Relaxed structures: IrSn4

Films of IrSn4 with (110) faces were cut to different thicknesses. Each has the bulk's composition, and bare surfaces. The in-plane lattice was held at the bulk's, and all atoms relaxed.

IrSn4 (Ccce), relaxed in PBE:
{"group": "Ccce", "origin": 2, "cell": {"a": 6.436, "b": 11.7, "c": 6.348}, "sites": [["Ir", "4b", 0, 0.25, 0.75], ["Sn", "16i", 0.1749, 0.1234, 0.0759]]}

The (110) surface of IrSn4 (Ccce), 5.6 Å film, relaxed in PBE:
10
Lattice="6.347 0 0 0 6.6776 0 0 0 18.0673" pbc="T T F"
Sn 1.604 5.419 7.192
Sn 4.659 4.668 7.494
Sn 2.676 2.185 7.751
Sn 5.723 0.974 7.887
Ir 0.375 3.305 8.509
Ir 2.799 4.48 9.559
Sn 3.797 0.134 10.18
Sn 0.498 5.6 10.316
Sn 4.861 3.118 10.574
Sn 1.57 2.366 10.875

The (110) surface of IrSn4 (Ccce), 8.5 Å film, relaxed in PBE:
15
Lattice="6.347 0 0 0 6.6776 0 0 0 20.8885" pbc="T T F"
Sn 4.926 1.252 6.677
Sn 2.032 1.264 7.587
Ir 0.124 3.094 7.919
Sn 2.113 4.878 7.881
Sn 5.208 5.439 8.501
Sn 4.375 2.412 9.463
Sn 1.18 2.874 10.413
Ir 3.282 4.671 10.444
Sn 1.18 6.468 10.476
Sn 4.375 0.253 11.425
Sn 5.208 3.903 12.388
Sn 2.113 4.464 13.008
Ir 0.124 6.248 12.97
Sn 2.032 1.4 13.302
Sn 4.926 1.412 14.211

The (110) surface of IrSn4 (Ccce), 11.3 Å film, relaxed in PBE:
20
Lattice="6.347 0 0 0 6.6776 0 0 0 23.7098" pbc="T T F"
Sn 4.653 1.255 6.67
Sn 1.745 1.265 7.575
Ir 6.193 3.117 7.889
Sn 1.866 4.909 7.963
Sn 4.992 5.466 8.529
Sn 4.124 2.385 9.461
Sn 1.018 2.871 10.333
Ir 3.123 4.686 10.508
Sn 1.034 6.49 10.596
Sn 4.308 0.258 11.508
Sn 5.212 3.964 12.202
Sn 2.14 4.409 13.114
Ir 0.051 6.213 13.201
Sn 2.155 1.351 13.377
Sn 5.396 1.837 14.248
Sn 4.528 5.433 15.181
Sn 1.307 5.991 15.747
Ir 3.328 1.105 15.821
Sn 1.428 2.957 16.135
Sn 4.868 2.967 17.04
